Relaxed structures: Hf3GeO8

Biaxial strain was applied to Hf3GeO8 in the (111) plane. Positive strain is tensile. Indices refer to the conventional cell of the ordered crystal (P-43m). The atoms and the rest of the lattice relaxed, so that the only stress is the imposed one.

Hf3GeO8 (P-43m), -2% biaxial strain in the (111) plane, relaxed in PBE (VASP):
{"group": "R3m", "cell": {"a": 7.013, "c": 8.974}, "sites": [["Ge", "3a", 0, 0, 0.0051], ["Hf", "9b", 0.1669, 0.3339, 0.3296], ["O", "3a", 0, 0, 0.2073], ["O", "3a", 0, 0, 0.7015], ["O", "9b", 0.1958, 0.3916, 0.5986], ["O", "9b", 0.1992, 0.3983, 0.1005]]}

Hf3GeO8 (P-43m), -1% biaxial strain in the (111) plane, relaxed in PBE (VASP):
{"group": "R3m", "cell": {"a": 7.085, "c": 8.863}, "sites": [["Ge", "3a", 0, 0, 0.0026], ["Hf", "9b", 0.1668, 0.3336, 0.3317], ["O", "3a", 0, 0, 0.2068], ["O", "3a", 0, 0, 0.7004], ["O", "9b", 0.1959, 0.3918, 0.5981], ["O", "9b", 0.1995, 0.3989, 0.1003]]}

Hf3GeO8 (P-43m), +1% biaxial strain in the (111) plane, relaxed in PBE (VASP):
{"group": "R3m", "cell": {"a": 7.228, "c": 8.672}, "sites": [["Ge", "3a", 0, 0, 0.997], ["Hf", "9b", 0.0005, 0.5002, 0.0014], ["O", "3a", 0, 0, 0.205], ["O", "3a", 0, 0, 0.7007], ["O", "9b", 0.1959, 0.3919, 0.5981], ["O", "9b", 0.2005, 0.401, 0.0996]]}

Hf3GeO8 (P-43m), +2% biaxial strain in the (111) plane, relaxed in PBE (VASP):
{"group": "R3m", "cell": {"a": 7.3, "c": 8.579}, "sites": [["Ge", "3a", 0, 0, 0.9932], ["Hf", "9b", 0.0013, 0.5006, 0.0026], ["O", "3a", 0, 0, 0.2035], ["O", "3a", 0, 0, 0.7025], ["O", "9b", 0.1957, 0.3914, 0.5985], ["O", "9b", 0.2012, 0.4024, 0.0991]]}

Hf3GeO8 (P-43m), +2% biaxial strain in the (111) plane, other dimensions held, relaxed in PBE (VASP):
{"group": "R3m", "cell": {"a": 7.3, "c": 8.765}, "sites": [["Ge", "3a", 0, 0, 0.9972], ["Hf", "9b", 0.0005, 0.5002, 0.0017], ["O", "3a", 0, 0, 0.2042], ["O", "3a", 0, 0, 0.6993], ["O", "9b", 0.1966, 0.3933, 0.5979], ["O", "9b", 0.2012, 0.4024, 0.1002]]}
